Crystal record: Ge13Si (R3m)

The starting structure is that of Ge (Fd-3m), with 1/14 of the Ge replaced by Si in one ordered arrangement.

Structure relaxed by r2SCAN in our DFT code. Relaxed separately: PBEsol (our DFT code) and the machine-learned potential SevenNet-l3i5.

Computing times, on virtual CPUs of a shared Intel Xeon (Granite Rapids) server
Method | k-points | One run
r2SCAN (our DFT code) | 7×7×7 | 2.9 min on 8 CPUs
r2SCAN (VASP) | 7×7×7 | not given
PBEsol (our DFT code) | 7×7×7 | 2.3 min on 4 CPUs
r2SCAN+D3(BJ) (our DFT code) | 7×7×7 | 2.1 min on 4 CPUs
SevenNet-l3i5 | n/a | under 1 s on 1 CPU
One run is the wall time to compute the 14-atom cell from scratch, at fixed geometry with those k-points, plus any analysis of its bands, orbitals and charges, which differs between methods.

The hardness isn't simulated, but is estimated as 0.151 times the shear modulus, by Teter's empirical rule. In tests on known covalent crystals, that was typically within 20% of the measured hardness, and at times 50% off. It leaves out the hardening of real samples by alloying, dopants and other defects.

The crystal is trigonal (R3m). Its primitive cell in extended XYZ format, in Å:
14
Lattice="-4 0 0 2 -3.4641 0 2 1.1547 22.8428" pbc="T T T"
Si 0 -2.309 15.5
Ge 0 -2.309 22.828
Ge 0 0 22.007
Ge 0 0 19.551
Ge 2 -1.155 18.729
Ge 2 -1.155 16.267
Ge 0 -2.309 13.098
Ge 0 0 12.272
Ge 0 0 9.818
Ge -2 -1.155 8.997
Ge -2 -1.155 6.541
Ge 0 -2.309 5.719
Ge 0 -2.309 3.263
Ge 0 0 2.442

Si has 4 Ge at 2.40 to 2.43 Å.

Formation energy (eV/atom): r2SCAN gives 0.007, PBEsol gives 0.008, SevenNet-l3i5 gives 0.003
Bulk modulus (GPa): PBEsol gives 69, SevenNet-l3i5 gives 64
Vickers hardness estimate (GPa): PBEsol gives 7.2, SevenNet-l3i5 gives 4.3
Shear modulus (GPa): PBEsol gives 48, SevenNet-l3i5 gives 29

At 0 K, PBEsol finds no imaginary vibration at the zone centre.